Relaxed structures: TiS3

The amount of Cl in strained TiS3 was varied, by putting it in place of one S atom (site 3 of 3) in cells of 32, 16 and 8 atoms. In each cell the atoms and the lattice normal to the strained plane relaxed.

TiS3 (P21/m), under +0.75% of biaxial strain in the (001) plane, relaxed in PBE+D3(BJ) (GPAW):
{"group": "P2_1/m", "cell": {"a": 4.934, "b": 3.4, "c": 8.631, "beta": 97.19}, "sites": [["S", "2e", 0.1185, 0.25, 0.832], ["S", "2e", 0.2379, 0.25, 0.4481], ["S", "2e", 0.4665, 0.75, 0.1746], ["Ti", "2e", 0.2837, 0.75, 0.6552]]}

Cl substituting for S (site 3 of 3) in TiS3 (P21/m), under +0.75% of biaxial strain in the (001) plane, 4.17% Cl, spin-polarized, relaxed in PBE+D3(BJ) (GPAW):
32
Lattice="-4.9343 6.8005 0.0012 -4.9343 -6.8005 0.0012 3.8425 0 8.5453" pbc="T T T"
S -5.714 -4.248 1.432
S -0.78 -0.852 1.431
S -5.712 -0.843 1.426
S -5.712 2.543 1.426
S -2.832 -4.26 1.49
S -7.766 -0.84 1.491
S -2.835 -0.85 1.488
S -2.835 2.55 1.488
Ti -1.786 -2.561 2.937
Ti -1.783 0.85 2.944
Ti -1.786 4.261 2.937
Ti -6.71 0.85 2.952
S -4.244 0.85 3.834
S 0.692 0.85 3.844
S -4.264 -2.563 3.852
S -4.264 4.263 3.852
S -1.774 -4.245 4.72
S -6.709 -0.855 4.721
S -1.782 -0.867 4.702
S -1.782 2.567 4.702
Ti -4.221 -0.831 5.631
Ti 0.662 -0.838 5.629
Ti -4.221 2.532 5.631
Ti 0.662 2.538 5.629
S -3.051 0.85 7.028
S -0.58 0.85 6.978
S -3.206 -2.579 7.078
S -0.321 -2.564 7.12
S -5.241 0.85 7.109
Cl 1.937 0.85 7.063
S -3.206 4.279 7.078
S -0.321 4.264 7.12

Cl substituting for S (site 3 of 3) in TiS3 (P21/m), under +0.75% of biaxial strain in the (001) plane, 8.33% Cl, relaxed in PBE+D3(BJ) (GPAW):
16
Lattice="-4.9343 3.4002 0.0001 4.9343 3.4002 -0.0001 1.0901 3.4002 -8.5183" pbc="T T T"
S 0.307 5.947 -7.107
S 5.242 5.954 -7.107
S -1.749 5.941 -7.044
S 3.185 5.96 -7.044
Ti -0.694 4.25 -5.583
Ti -0.7 7.651 -5.609
S 1.783 4.25 -4.671
S 1.754 7.651 -4.664
S -0.689 2.54 -3.833
S -0.689 5.961 -3.833
Ti 1.776 2.547 -2.864
Ti 1.776 5.953 -2.864
S 0.515 4.25 -1.555
S -1.974 4.25 -1.497
Cl 3.046 4.25 -1.462
S -4.17 4.25 -1.41

Cl substituting for S (site 3 of 3) in TiS3 (P21/m), under +0.75% of biaxial strain in the (001) plane, 16.7% Cl, relaxed in PBE+D3(BJ) (GPAW):
8
Lattice="0 -3.4002 0 -4.9343 0 -0.0003 1.0894 0 -8.5542" pbc="T T T"
S -1.765 -0.85 -7.072
S 0.292 -0.85 -7.129
Ti -0.714 -2.55 -5.614
S -3.182 -2.55 -4.684
S -0.699 -0.85 -3.855
Ti -3.171 -0.85 -2.903
S -4.286 -2.55 -1.486
Cl -1.854 -2.55 -1.476
